Relaxed structures: Ca2RhAgN

One point defect at a time was put into Ca2RhAgN: Rh vacancy; Ag-on-Rh antisite; Ag vacancy. The perfect cell has 30 atoms. Its lattice was held, and the atoms relaxed.

A neutral Rh vacancy in Ca2RhAgN (P4/mmm), 30-atom cell, relaxed in r2SCAN:
{"group": "I4/mmm", "cell": {"a": 7.099, "c": 22.772}, "sites": [["Ag", "4c", 0, 0.5, 0], ["Ag", "8g", 0, 0.5, 0.1672], ["Ca", "8f", 0.25, 0.25, 0.25], ["Ca", "16m", 0.2464, 0.2464, 0.0842], ["N", "4e", 0, 0, 0.0862], ["N", "4e", 0, 0, 0.2527], ["N", "4e", 0, 0, 0.4163], ["Rh", "2b", 0, 0, 0.5], ["Rh", "4e", 0, 0, 0.1697], ["Rh", "4e", 0, 0, 0.3339]]}

A neutral Rh vacancy in Ca2RhAgN (P4/mmm), 30-atom cell, relaxed in PBEsol:
{"group": "I4/mmm", "cell": {"a": 7.03, "c": 22.621}, "sites": [["Ag", "4c", 0, 0.5, 0], ["Ag", "8g", 0, 0.5, 0.1671], ["Ca", "8f", 0.25, 0.25, 0.25], ["Ca", "16m", 0.2464, 0.2464, 0.084], ["N", "4e", 0, 0, 0.0856], ["N", "4e", 0, 0, 0.2523], ["N", "4e", 0, 0, 0.4164], ["Rh", "2b", 0, 0, 0.5], ["Rh", "4e", 0, 0, 0.1692], ["Rh", "4e", 0, 0, 0.3338]]}

A neutral Ag-on-Rh antisite in Ca2RhAgN (P4/mmm), 30-atom cell, relaxed in r2SCAN:
{"group": "I4/mmm", "cell": {"a": 7.099, "c": 22.772}, "sites": [["Ag", "2a", 0, 0, 0], ["Ag", "4c", 0, 0.5, 0], ["Ag", "8g", 0, 0.5, 0.1681], ["Ca", "8f", 0.25, 0.25, 0.25], ["Ca", "16m", 0.2492, 0.2492, 0.4144], ["N", "4e", 0, 0, 0.0873], ["N", "4e", 0, 0, 0.2527], ["N", "4e", 0, 0, 0.4167], ["Rh", "2b", 0, 0, 0.5], ["Rh", "4e", 0, 0, 0.1708], ["Rh", "4e", 0, 0, 0.334]]}

A neutral Ag-on-Rh antisite in Ca2RhAgN (P4/mmm), 30-atom cell, relaxed in PBEsol:
{"group": "I4/mmm", "cell": {"a": 7.03, "c": 22.621}, "sites": [["Ag", "2a", 0, 0, 0], ["Ag", "4c", 0, 0.5, 0], ["Ag", "8g", 0, 0.5, 0.1681], ["Ca", "8f", 0.25, 0.25, 0.25], ["Ca", "16m", 0.2492, 0.2492, 0.4145], ["N", "4e", 0, 0, 0.087], ["N", "4e", 0, 0, 0.2524], ["N", "4e", 0, 0, 0.4167], ["Rh", "2b", 0, 0, 0.5], ["Rh", "4e", 0, 0, 0.1703], ["Rh", "4e", 0, 0, 0.3339]]}

A neutral Ag vacancy in Ca2RhAgN (P4/mmm), 30-atom cell, relaxed in r2SCAN:
{"group": "I4/mmm", "cell": {"a": 7.099, "c": 22.772}, "sites": [["Ag", "2b", 0, 0, 0.5], ["Ag", "4e", 0, 0, 0.1675], ["Ag", "4e", 0, 0, 0.3334], ["Ca", "8f", 0.25, 0.25, 0.25], ["Ca", "16m", 0.2496, 0.2496, 0.0832], ["N", "4d", 0, 0.5, 0.25], ["N", "8g", 0, 0.5, 0.0831], ["Rh", "4c", 0, 0.5, 0], ["Rh", "8g", 0, 0.5, 0.1665]]}

A neutral Ag vacancy in Ca2RhAgN (P4/mmm), 30-atom cell, relaxed in PBEsol:
{"group": "I4/mmm", "cell": {"a": 7.03, "c": 22.621}, "sites": [["Ag", "2b", 0, 0, 0.5], ["Ag", "4e", 0, 0, 0.1679], ["Ag", "4e", 0, 0, 0.3334], ["Ca", "8f", 0.25, 0.25, 0.25], ["Ca", "16m", 0.2497, 0.2497, 0.0833], ["N", "4d", 0, 0.5, 0.25], ["N", "8g", 0, 0.5, 0.0831], ["Rh", "4c", 0, 0.5, 0], ["Rh", "8g", 0, 0.5, 0.1666]]}
